Computed properties of HgGeO3 (R-3c)

This crystal was built from HgSnO3 (R3c; itself made from Al2O3 by substitution) by replacing Sn by Pb, then replacing Pb by Ge.

Method
We optimised the atoms and lattice with plane-wave PBEsol in VASP, keeping the symmetry. We then ran r2SCAN (GPAW) on the result. For comparison we relaxed it with the machine-learned potential MACE-MPA-0 and revPBE (Quantum ESPRESSO).

Computing times, on virtual CPUs of a shared server
Method | k-points | One run
PBEsol (VASP) | 6×6×6 | not given
revPBE (Quantum ESPRESSO) | 6×6×6 | 1.7 min on 2 CPUs
r2SCAN (GPAW) | 6×6×6 | not given
MACE-MPA-0 | n/a | 1.4 s on 1 CPU
One run is the wall time to compute the 10-atom cell from scratch, at fixed geometry with those k-points, plus any analysis of its bands, orbitals and charges, which differs between methods.

Spin-orbit coupling is left out of the properties listed below, though the crystal holds Hg.

Properties
Property | Method and value
Band gap (eV) | PBEsol gives 0.00, r2SCAN gives 0.54, revPBE gives 0.00
Formation energy (eV/atom) | PBEsol gives −1.088, MACE-MPA-0 gives −1.071
Volume per atom (Å³) | PBEsol gives 10.76, MACE-MPA-0 gives 11.36, revPBE gives 11.41
Bulk modulus (GPa) | MACE-MPA-0 gives 167

It has no band gap in PBEsol.

Stability
At 0 K, MACE-MPA-0 finds no imaginary vibration in a supercell of 80 atoms.

Structure
The crystal is trigonal (R-3c). Its primitive cell in fractional coordinates:
a, b, c = 5.356, 5.356, 5.356 Å; α, β, γ = 59.56°, 59.56°, 59.56°
O 0.3177 0.9 0.4823
O 0.4 0.8177 0.9823
O 0.4823 0.3177 0.9
O 0.9 0.4823 0.3177
O 0.9823 0.4 0.8177
O 0.8177 0.9823 0.4
Ge 0.15 0.15 0.15
Ge 0.65 0.65 0.65
Hg 0.4 0.4 0.4
Hg 0.9 0.9 0.9

Hg has 3 O at 2.22 Å; Ge has 6 O at 1.94 Å.